KCu7O4 (C2/m)

KCu7O4 was derived from AgCu7O4 (C2/m; itself made from Cu2O by substitution) by replacing Ag by K.

PBE: plane-wave DFT (GPAW), gave the structure
SevenNet-l3i5: machine-learned potential, relaxed for itself
PBE+D3(BJ): plane-wave DFT (VASP), at the PBE geometry

Computing times, on virtual CPUs of a shared server
Method | k-points | One run
PBE (GPAW) | 6×6×3 | 2.6 min on 6 CPUs
PBE+D3(BJ) (VASP) | 6×6×3 | not given
SevenNet-l3i5 | n/a | under 1 s on 1 CPU
One run is the wall time to compute the 12-atom cell from scratch, at fixed geometry with those k-points, plus any analysis of its bands, orbitals and charges, which differs between methods.

The crystal is monoclinic, C2/m (No. 12), with a = 6.478 Å, b = 6.181 Å, c = 9.163 Å, β = 97.8°. Its sites are O 4i (0.203, 0, 0.660), 4i (0.271, 0, 0.110); Cu 2c (0, 0, 1/2), 8j (0.287, 0.266, 0.212), 2b (0, 1/2, 0), 2a (0, 0, 0); K 2d (0, 1/2, 1/2).

At 0 K, SevenNet-l3i5 finds a vibration that is very soft or unstable.

Property | PBE | SevenNet-l3i5 | PBE+D3(BJ)
Band gap (eV) | 0.78 | n/a | 0.77
Formation energy (eV/atom) | −0.483 | −0.539 | n/a
Volume per atom (Å³) | 15.15 | 14.77 | n/a
Harmonic-mean electron mass (m_e) | 1.125 | n/a | 1.119
Harmonic-mean hole mass (m_e) | n/a | n/a | 1.09

In PBE the gap is nearly direct; the valence edge is mainly Cu d.